Relaxed structures: In2SeS

In In2SeS, one In atom in 16 (next to 1 In and 3 Se) was replaced by Zn, Ge or Cd. All runs used one cell of 32 atoms, in which the atoms and the lattice relaxed.

Zn substituting for In (next to 1 In and 3 Se) in In2SeS (P-6m2), 1 in 16, spin-polarized, relaxed in PBE+D3(BJ) (GPAW):
{"group": "P3m1", "cell": {"a": 7.903, "c": 16.175}, "sites": [["In", "1a", 0, 0, 0.9315], ["In", "1c", "2/3", "1/3", 0.4128], ["In", "1c", "2/3", "1/3", 0.5857], ["In", "3d", 0.0013, 0.5006, 0.9141], ["In", "3d", 0.0014, 0.5007, 0.0854], ["In", "3d", 0.1667, 0.3334, 0.585], ["In", "3d", 0.1668, 0.3335, 0.4125], ["S", "1a", 0, 0, 0.3432], ["S", "1a", 0, 0, 0.6547], ["S", "3d", 0.0006, 0.5003, 0.6552], ["S", "3d", 0.5, 0, 0.343], ["Se", "1c", "2/3", "1/3", 0.1651], ["Se", "1c", "2/3", "1/3", 0.8334], ["Se", "3d", 0.1616, 0.3232, 0.1607], ["Se", "3d", 0.1618, 0.3235, 0.8372], ["Zn", "1a", 0, 0, 0.0944]]}

Ge substituting for In (next to 1 In and 3 Se) in In2SeS (P-6m2), 1 in 16, spin-polarized, relaxed in PBE+D3(BJ) (GPAW):
{"group": "P3m1", "cell": {"a": 7.881, "c": 16.448}, "sites": [["Ge", "1a", 0, 0, 0.0924], ["In", "1a", 0, 0, 0.9214], ["In", "1c", "2/3", "1/3", 0.4147], ["In", "1c", "2/3", "1/3", 0.5848], ["In", "3d", 0.1667, 0.3333, 0.5849], ["In", "3d", 0.167, 0.3339, 0.4151], ["In", "3d", 0.5006, 0.0011, 0.9143], ["In", "3d", 0.5029, 0.0058, 0.0827], ["S", "1a", 0, 0, 0.3458], ["S", "1a", 0, 0, 0.6543], ["S", "3d", 0.0002, 0.5001, 0.6545], ["S", "3d", 0.0003, 0.5001, 0.3449], ["Se", "1c", "2/3", "1/3", 0.1676], ["Se", "1c", "2/3", "1/3", 0.8332], ["Se", "3d", 0.1642, 0.3283, 0.1629], ["Se", "3d", 0.1651, 0.3301, 0.8361]]}

Cd substituting for In (next to 1 In and 3 Se) in In2SeS (P-6m2), 1 in 16, spin-polarized, relaxed in PBE+D3(BJ) (GPAW):
{"group": "P3m1", "cell": {"a": 7.934, "c": 16.219}, "sites": [["Cd", "1a", 0, 0, 0.0866], ["In", "1a", 0, 0, 0.9179], ["In", "1c", "2/3", "1/3", 0.4135], ["In", "1c", "2/3", "1/3", 0.5858], ["In", "3d", 0.0029, 0.5014, 0.9157], ["In", "3d", 0.0058, 0.5029, 0.0872], ["In", "3d", 0.1667, 0.3335, 0.4129], ["In", "3d", 0.1668, 0.3336, 0.585], ["S", "1a", 0, 0, 0.3444], ["S", "1a", 0, 0, 0.6538], ["S", "3d", 0.0004, 0.5002, 0.6545], ["S", "3d", 0.5003, 0.0005, 0.3444], ["Se", "1c", "2/3", "1/3", 0.1628], ["Se", "1c", "2/3", "1/3", 0.8365], ["Se", "3d", 0.1663, 0.3327, 0.834], ["Se", "3d", 0.167, 0.3339, 0.166]]}
